Relaxed structures: Ge3N4

One point defect at a time was put into Ge3N4: N vacancy (site 2 of 2); Ge vacancy. The perfect cell has 28 atoms. Its lattice was held, and the atoms relaxed.

A neutral N vacancy (site 2 of 2) in Ge3N4 (P63/m), 28-atom cell, spin-polarized, relaxed in PBEsol (GPAW):
27
Lattice="0 0 -6.196 8.0937 0 0 -4.0468 -7.0093 0" pbc="T T T"
Ge 5.484 -1.118 -5.48
N -1.447 -6.84 -5.423
N 2.601 -4.853 -5.435
Ge 4.331 -4.148 -5.419
N -1.157 -2.331 -5.441
N 4.051 -2.321 -5.404
Ge 2.323 -1.672 -5.421
Ge -1.421 -5.822 -3.873
Ge 1.72 -5.344 -3.873
N 0.003 -4.656 -3.873
N 5.185 -4.703 -3.873
Ge -0.298 -2.831 -3.873
N 1.427 -2.13 -3.873
N 5.554 -0.175 -3.873
N -1.447 -6.84 -2.322
N 2.601 -4.853 -2.31
Ge 4.331 -4.148 -2.326
N -1.157 -2.331 -2.304
N 4.051 -2.321 -2.341
Ge 2.323 -1.672 -2.324
Ge 5.484 -1.118 -2.265
Ge -1.461 -5.832 -0.775
Ge 1.722 -5.46 -0.775
N 0.011 -4.728 -0.775
N 5.169 -4.701 -0.775
Ge -0.271 -2.889 -0.775
N 1.421 -2.117 -0.775
